Relaxed structures: MgHgSe2

In MgHgSe2, one Mg atom in 8 was replaced by Li, Ga or Au. All runs used one cell of 32 atoms, in which the atoms and the lattice relaxed.

MgHgSe2 (Pna21), relaxed in r2SCAN:
{"group": "Pna2_1", "cell": {"a": 7.44, "b": 8.546, "c": 7.01}, "sites": [["Hg", "4a", 0.0863, 0.8761, 0.5015], ["Mg", "4a", 0.084, 0.3755, 0.4998], ["Se", "4a", 0.0764, 0.3813, 0.8672], ["Se", "4a", 0.0884, 0.8677, 0.8837]]}

MgHgSe2 (Pna21), relaxed in PBEsol:
{"group": "Pna2_1", "cell": {"a": 7.41, "b": 8.5, "c": 6.972}, "sites": [["Hg", "4a", 0.0872, 0.6236, 0.5013], ["Mg", "4a", 0.0849, 0.1243, 0.4997], ["Se", "4a", 0.0771, 0.1205, 0.869], ["Se", "4a", 0.0867, 0.6311, 0.8821]]}

Li substituting for Mg in MgHgSe2 (Pna21), 1 in 8, relaxed in r2SCAN:
32
Lattice="-7.4407 -0.0023 -7.0279 7.4403 0.0009 -7.0275 -0.0015 -8.4589 7.0268" pbc="T T T"
Mg -0.63 -1.048 -10.527
Se 3.119 -3.226 -7.96
Se -0.573 -1.017 -7.948
Se -0.658 -5.401 -7.843
Hg 4.426 -1.066 -7.053
Li 0.65 -7.41 -7.004
Hg 0.6 -3.248 -7.012
Hg -3.095 -0.982 -7.034
Se 0.564 -7.475 -4.488
Se 4.304 -5.25 -4.45
Se -3.129 -5.229 -4.449
Se -6.785 -3.121 -4.358
Se -3.066 -1.105 -4.351
Se 4.382 -1.117 -4.363
Se 0.656 -3.126 -4.338
Hg 2.997 -7.407 -3.503
Hg -0.614 -5.347 -3.494
Mg -4.353 -3.172 -3.514
Mg 3.096 -3.181 -3.515
Mg -0.637 -1.051 -3.507
Hg -4.34 -7.409 -3.447
Se 3.141 -3.206 -0.934
Se -0.559 -0.95 -0.947
Se -4.42 -7.326 -0.822
Se 3.069 -7.345 -0.824
Se -0.653 -5.336 -0.818
Mg 0.643 -7.407 0.014
Mg -3.094 -5.297 -0.003
Mg 4.361 -5.271 0.001
Hg 0.618 -3.111 -0.017
Se 0.594 -7.448 2.582
Hg -0.646 -5.281 3.588

Li substituting for Mg in MgHgSe2 (Pna21), 1 in 8, relaxed in PBEsol:
32
Lattice="-7.4041 0.0038 -6.9936 7.4028 -0.0043 -6.9922 0.0054 -8.4059 6.9925" pbc="T T T"
Mg -0.631 -1.033 -10.473
Se 3.098 -3.198 -7.909
Se -0.577 -1.024 -7.896
Se -0.626 -5.377 -7.812
Li 0.662 -7.364 -6.96
Hg 0.6 -3.228 -6.979
Hg 4.403 -1.064 -7.018
Hg -3.075 -0.972 -7.003
Se 0.576 -7.411 -4.466
Se -3.103 -5.206 -4.417
Se 4.293 -5.234 -4.417
Se -6.764 -3.102 -4.352
Se 4.35 -1.102 -4.354
Se 0.642 -3.113 -4.328
Se -3.061 -1.085 -4.343
Hg 2.989 -7.368 -3.48
Hg -0.612 -5.307 -3.478
Mg -4.338 -3.151 -3.496
Mg 3.076 -3.166 -3.495
Mg -0.64 -1.041 -3.479
Hg -4.318 -7.362 -3.436
Se 3.121 -3.178 -0.916
Se -0.555 -0.938 -0.921
Se -4.399 -7.291 -0.829
Se 3.073 -7.311 -0.83
Se -0.637 -5.293 -0.828
Mg 0.651 -7.36 0.016
Mg -3.072 -5.267 -0.005
Mg 4.361 -5.238 -0.001
Hg 0.617 -3.093 -0.022
Se 0.602 -7.386 2.582
Hg -0.644 -5.24 3.569

Ga substituting for Mg in MgHgSe2 (Pna21), 1 in 8, relaxed in r2SCAN:
32
Lattice="-7.4392 -0.003 -7.0334 7.4332 -0.0006 -7.027 0.0016 -8.5598 7.028" pbc="T T T"
Mg -0.632 -1.054 -10.611
Se 3.188 -3.259 -7.973
Se -0.584 -0.998 -8.03
Se -0.575 -5.482 -7.81
Ga 0.595 -7.494 -7.033
Hg 0.688 -3.133 -7.004
Hg -3.061 -1.105 -6.986
Hg 4.335 -1.037 -6.995
Se 0.57 -7.514 -4.574
Se -3.185 -5.317 -4.461
Se 4.285 -5.286 -4.446
Se -6.779 -3.147 -4.321
Se 0.651 -3.124 -4.309
Se -3.039 -1.145 -4.305
Se 4.358 -1.125 -4.318
Hg -4.41 -7.507 -3.511
Hg 3.11 -7.499 -3.527
Hg -0.683 -5.3 -3.523
Mg -4.341 -3.22 -3.517
Mg 3.092 -3.216 -3.502
Mg -0.604 -1.034 -3.472
Se 3.2 -3.301 -0.932
Se -0.495 -0.943 -0.856
Se -4.509 -7.46 -0.78
Se 3.038 -7.426 -0.846
Se -0.709 -5.435 -0.845
Mg 0.6 -7.495 -0.031
Mg -3.144 -5.361 0.012
Mg 4.366 -5.399 0.003
Hg 0.69 -3.307 0.031
Se 0.543 -7.545 2.546
Hg -0.628 -5.347 3.524

Ga substituting for Mg in MgHgSe2 (Pna21), 1 in 8, relaxed in PBEsol:
32
Lattice="-7.4105 -0.0041 -6.9942 7.4025 -0.0008 -6.9857 0.0021 -8.5066 6.987" pbc="T T T"
Mg -0.637 -1.047 -10.547
Se -0.595 -1.011 -7.967
Se 3.168 -3.223 -7.912
Se -0.562 -5.432 -7.776
Ga 0.599 -7.448 -6.991
Hg 0.684 -3.125 -6.971
Hg -3.058 -1.092 -6.954
Hg 4.324 -1.023 -6.956
Se 0.58 -7.454 -4.529
Se -3.164 -5.3 -4.422
Se 4.281 -5.266 -4.405
Se -6.766 -3.142 -4.307
Se 0.635 -3.116 -4.304
Se -3.039 -1.129 -4.297
Se 4.328 -1.107 -4.303
Hg -4.396 -7.463 -3.488
Hg 3.092 -7.456 -3.514
Hg -0.679 -5.274 -3.51
Mg -4.331 -3.202 -3.497
Mg 3.069 -3.198 -3.483
Mg -0.611 -1.03 -3.451
Se 3.036 -7.391 -0.858
Se -0.69 -5.383 -0.855
Se 3.171 -3.267 -0.913
Se -4.475 -7.426 -0.789
Se -0.504 -0.955 -0.834
Mg 0.602 -7.45 -0.034
Mg 4.353 -5.363 0.002
Mg -3.119 -5.326 0.011
Hg 0.683 -3.276 0.031
Se 0.551 -7.488 2.542
Hg -0.626 -5.32 3.508

Au substituting for Mg in MgHgSe2 (Pna21), 1 in 8, relaxed in r2SCAN:
32
Lattice="-7.4869 -0.0151 -7.06 7.4237 -0.1184 -6.9931 0.0908 -8.4177 6.9457" pbc="T T T"
Mg -0.633 -1.091 -10.607
Se 3.128 -3.368 -8
Se -0.56 -1.116 -8.015
Se -0.653 -5.556 -7.875
Hg -3.079 -1.028 -7.162
Hg 0.602 -3.373 -7.076
Hg 4.32 -1.189 -6.996
Au 0.389 -7.788 -6.796
Se -3.14 -5.25 -4.505
Se 4.373 -5.268 -4.483
Se 0.693 -7.346 -4.38
Se -6.775 -3.055 -4.418
Se 0.711 -3.105 -4.406
Se -3.048 -1.128 -4.435
Se 4.405 -1.145 -4.328
Mg -0.615 -1.04 -3.651
Mg -4.342 -3.172 -3.587
Hg 3.257 -7.499 -3.549
Hg -4.335 -7.443 -3.487
Hg -0.674 -5.197 -3.511
Mg 3.133 -3.234 -3.527
Se -0.622 -1.062 -1.061
Se 3.186 -3.276 -0.954
Se 3.128 -7.41 -0.877
Se -4.489 -7.396 -0.849
Se -0.675 -5.367 -0.85
Mg 0.682 -7.434 -0.103
Mg -3.129 -5.334 -0.053
Mg 4.396 -5.344 -0.021
Hg 0.676 -3.186 -0.034
Se 0.687 -7.375 2.473
Hg -0.555 -5.239 3.52

Au substituting for Mg in MgHgSe2 (Pna21), 1 in 8, relaxed in PBEsol:
32
Lattice="-7.4376 -0.0028 -7.0308 7.3893 -0.0537 -6.9794 0.0535 -8.406 6.9706" pbc="T T T"
Mg -0.652 -1.06 -10.529
Se -0.655 -5.395 -7.882
Se 3.093 -3.283 -7.943
Se -0.591 -1.057 -7.945
Au 0.535 -7.455 -6.952
Hg 0.605 -3.249 -7.009
Hg 4.341 -1.143 -6.995
Hg -3.082 -1.029 -7.039
Se 0.633 -7.376 -4.426
Se 4.303 -5.253 -4.427
Se -3.094 -5.225 -4.444
Se -6.752 -3.063 -4.398
Se 0.661 -3.116 -4.358
Se -3.065 -1.091 -4.373
Se 4.362 -1.127 -4.341
Mg -0.635 -1.039 -3.559
Hg -4.312 -7.392 -3.503
Hg 3.092 -7.413 -3.471
Hg -0.621 -5.264 -3.465
Mg -4.329 -3.164 -3.544
Mg 3.087 -3.193 -3.497
Se -0.584 -1.001 -0.974
Se -4.425 -7.366 -0.869
Se 3.145 -3.227 -0.918
Se 3.098 -7.37 -0.823
Se -0.67 -5.32 -0.822
Mg 0.658 -7.385 -0.024
Mg -3.119 -5.307 -0.014
Mg 4.358 -5.297 0.017
Hg 0.648 -3.147 -0.026
Se 0.646 -7.373 2.548
Hg -0.598 -5.219 3.485
